Computed properties of V4NiZn (P4/mmm)

V4NiZn was modelled from Ti4NiZn (P4/mmm) by replacing Ti by V.

Method
We optimised the atoms and lattice with plane-wave r2SCAN in our DFT code, keeping the symmetry. We then ran RPA@r2SCAN (VASP) on the result. For comparison we relaxed it with the hybrid HSE06 (our DFT code) and the machine-learned potential PET-OMat-S.

Computing times, on virtual CPUs of a shared AMD EPYC server
Method | k-points | One run
r2SCAN (our DFT code) | 15×15×3 | 37 s on 1 CPU
rSCAN (VASP) | 15×15×3 | not given
HSE06 (our DFT code) | 12×12×3 | 35 s on 4 CPUs
RPA@r2SCAN (VASP) | n/a | not given
PET-OMat-S | n/a | under 1 s on 1 CPU
PBEsol+DMFT (w2dynamics) | 22×22×4 | not given
One run is the wall time to compute the 6-atom cell from scratch, at fixed geometry with those k-points, plus any analysis of its bands, orbitals and charges, which differs between methods. The RPA's time for a cell covers about twenty starts of its program, on the primitive cell and several k-meshes, which count as one run. DMFT's k-points and times are for primitive cells, which can have fewer atoms, and one run covers its bands and all the iterations of its loop.

The properties listed below are for a state with no moment on Ni. The RPA's numerical error is about 5 meV per atom in a crystal with a clear gap and 15 in one without, or at times three times that, so it doesn't resolve smaller differences. Its formation energies count from magnetic elements whose own energies can be 0.1 to 0.2 eV per atom off. HSE06 tends to make a metal's bands too wide and its moments too large, so a GGA is often nearer to measurement. The density of states is a broadened average over interpolated bands, and can be 20% or more from the value at the Fermi level itself. A review of the runs doubts the formation energy from HSE06 (our DFT code), as the reference from which the result counts may be unsound.

Properties
Property | Method and value
Formation energy (eV/atom) | r2SCAN gives −0.087, HSE06 gives −0.075, RPA@r2SCAN gives −0.055, PET-OMat-S gives −0.063
Volume per atom (Å³) | r2SCAN gives 12.76, HSE06 gives 12.70, PET-OMat-S gives 13.02
Density of states at E_F (states/eV per atom) | r2SCAN gives 0.91, HSE06 gives 0.64
Highest phonon at Γ (cm⁻¹) | r2SCAN gives 315, HSE06 gives 325, PET-OMat-S gives 282

It has no band gap in r2SCAN, and the states at the Fermi level are mainly V d. It has none in HSE06 either. Dynamical mean-field theory (PBEsol+DMFT in w2dynamics; U = 8.5 eV and J = 0.93 eV on Ni d; U = 4.9 eV and J = 0.64 eV on V d) describes the paramagnet at 600 K. Such results depend on U and J. The paramagnet is a Fermi liquid. It has a mass enhancement of 1.3 and no large unscreened d moment.

Stability
At 0 K, r2SCAN finds no imaginary vibration at the zone centre, though PBEsol in our DFT code finds it unstable against strain.

Structure
The crystal is tetragonal, P4/mmm (No. 123), with a = 2.510 Å, c = 12.151 Å. Its sites are V 2g (0, 0, 0.3251), 2h (1/2, 1/2, 0.1518); Ni 1a (0, 0, 0); Zn 1d (1/2, 1/2, 1/2).